Relaxed structures: Ru2FeSi

Films of Ru2FeSi with (110) faces were cut to different thicknesses. Each has the bulk's composition, and bare surfaces. Indices refer to the conventional cell of the ordered crystal (Fm-3m). The in-plane lattice was held at the bulk's, and all atoms relaxed.

Ru2FeSi (Fm-3m), spin-polarized, relaxed in PBEsol (SIESTA):
{"group": "Fm-3m", "cell": {"a": 5.857}, "sites": [["Fe", "4a", 0, 0, 0], ["Ru", "8c", 0.25, 0.25, 0.25], ["Si", "4b", 0, 0, 0.5]]}

The (110) surface of Ru2FeSi (Fm-3m), 4.2 Å film, spin-polarized, relaxed in PBE (Quantum ESPRESSO):
8
Lattice="4.1742 0 0 0 5.9032 0 0 0 15.0867" pbc="T T F"
Fe 2.087 2.952 6.395
Si 2.087 0 6.554
Ru 0 1.421 6.596
Ru 0 4.482 6.596
Ru 2.087 1.53 8.491
Si 0 2.952 8.533
Ru 2.087 4.373 8.491
Fe 0 0 8.692

The (110) surface of Ru2FeSi (Fm-3m), 4.2 Å film, spin-polarized, relaxed in PBEsol (SIESTA):
8
Lattice="4.1414 0 0 0 5.8568 0 0 0 15.0867" pbc="T T F"
Si 2.071 0 6.515
Fe 2.071 2.928 6.452
Ru 0 1.434 6.601
Ru 0 4.423 6.601
Ru 2.071 1.495 8.486
Ru 2.071 4.362 8.486
Fe 0 0 8.635
Si 0 2.928 8.572

The (110) surface of Ru2FeSi (Fm-3m), 6.3 Å film, spin-polarized, relaxed in PBE (Quantum ESPRESSO):
12
Lattice="4.1742 0 0 0 5.9032 0 0 0 17.1734" pbc="T T F"
Fe 2.087 2.952 6.415
Si 2.087 0 6.534
Ru 0 1.471 6.607
Ru 0 4.433 6.607
Fe 0 0 8.587
Ru 2.087 1.508 8.587
Si 0 2.952 8.587
Ru 2.087 4.395 8.587
Si 2.087 0 10.639
Ru 0 1.471 10.566
Ru 0 4.433 10.566
Fe 2.087 2.952 10.759

The (110) surface of Ru2FeSi (Fm-3m), 6.3 Å film, spin-polarized, relaxed in PBEsol (SIESTA):
12
Lattice="4.1414 0 0 0 5.8568 0 0 0 17.1734" pbc="T T F"
Si 2.071 0 6.519
Fe 2.071 2.928 6.461
Ru 0 1.467 6.625
Ru 0 4.39 6.625
Fe 0 0 8.587
Ru 2.071 1.485 8.587
Si 0 2.928 8.587
Ru 2.071 4.372 8.587
Ru 0 1.467 10.548
Ru 0 4.39 10.548
Si 2.071 0 10.654
Fe 2.071 2.928 10.712

The (110) surface of Ru2FeSi (Fm-3m), 8.3 Å film, spin-polarized, relaxed in PBE (Quantum ESPRESSO):
16
Lattice="4.1742 0 0 0 5.9032 0 0 0 19.2601" pbc="T T F"
Fe 2.087 2.952 6.43
Si 2.087 0 6.524
Ru 0 1.475 6.601
Ru 0 4.429 6.601
Fe 0 0 8.568
Ru 2.087 1.486 8.609
Si 0 2.952 8.584
Ru 2.087 4.417 8.609
Si 2.087 0 10.676
Ru 0 1.466 10.651
Fe 2.087 2.952 10.692
Ru 0 4.438 10.651
Ru 2.087 1.477 12.659
Si 0 2.952 12.736
Ru 2.087 4.426 12.659
Fe 0 0 12.83

The (110) surface of Ru2FeSi (Fm-3m), 8.3 Å film, spin-polarized, relaxed in PBEsol (SIESTA):
16
Lattice="4.1414 0 0 0 5.8568 0 0 0 19.2601" pbc="T T F"
Si 2.071 0 6.521
Fe 2.071 2.928 6.479
Ru 0 1.472 6.628
Ru 0 4.385 6.628
Fe 0 0 8.575
Ru 2.071 1.47 8.62
Si 0 2.928 8.595
Ru 2.071 4.387 8.62
Ru 0 1.459 10.64
Ru 0 4.398 10.64
Si 2.071 0 10.665
Fe 2.071 2.928 10.685
Ru 2.071 1.456 12.632
Ru 2.071 4.401 12.632
Si 0 2.928 12.74
Fe 0 0 12.782
